Crystal record: Re2CoSi (F-43m)

This crystal was built from Mn2CoSi (F-43m) by replacing Mn by Re.

We optimised the atoms and lattice with plane-wave PBE in our DFT code, keeping the symmetry. We then ran r2SCAN (VASP) and the hybrid HSE03 (our DFT code) on the result. For comparison we relaxed it with the machine-learned potential PET-OMat-S.

Computing times, on virtual CPUs of a shared Intel Xeon (Granite Rapids) server
Method | k-points | One run
PBE (our DFT code) | 12×12×12 | 73 s on 1 CPU
r2SCAN (VASP) | 12×12×12 | not given
HSE03 (our DFT code) | 7×7×7 | 59 s on 4 CPUs
PET-OMat-S | n/a | under 1 s on 1 CPU
One run is the wall time to compute the 4-atom cell from scratch, at fixed geometry with those k-points, plus any analysis of its bands, orbitals and charges, which differs between methods.

A machine-learned potential finds that this structure, once disturbed, distorts and gains at least 131 meV per atom. The density of states is a broadened average over interpolated bands, and can be 20% or more from the value at the Fermi level itself. The Fermi velocity is from interpolated bands, which at times puts it 10 to 20% too low. Bulk Re2CoSi was computed with parallel spins. At its relaxed geometry under PBE, the lower of two antiparallel starts ends about 50 meV per magnetic atom higher, and no other order was tried.

The crystal is cubic (F-43m). Its primitive cell in POSCAR format:
Re2CoSi
1.0
0 2.9927 2.9927
2.9927 0 2.9927
2.9927 2.9927 0
Si Re Co
1 2 1
Direct
0.25 0.25 0.25
0.75 0.75 0.75
0 0 0
0.5 0.5 0.5

Property | Method and value
Formation energy (eV/atom) | PBE gives 0.079, PET-OMat-S gives 0.063
Spin moment per atom (μB) | PBE gives 0.46, r2SCAN gives 0.53, HSE03 gives 0.54
Volume per atom (Å³) | PBE gives 13.40, PET-OMat-S gives 13.50
Density of states at E_F (states/eV per atom) | PBE gives 0.62, r2SCAN gives 0.41
Highest phonon at Γ (cm⁻¹) | PBE gives 252, PET-OMat-S gives 241
Mean Fermi velocity (10⁵ m/s) | PBE gives 3.1, r2SCAN gives 4.1

It has no band gap in PBE, and the states at the Fermi level are mainly Re d and Co d.

At 0 K, PBE finds it unstable against strain. In PBE it is unstable against its elements.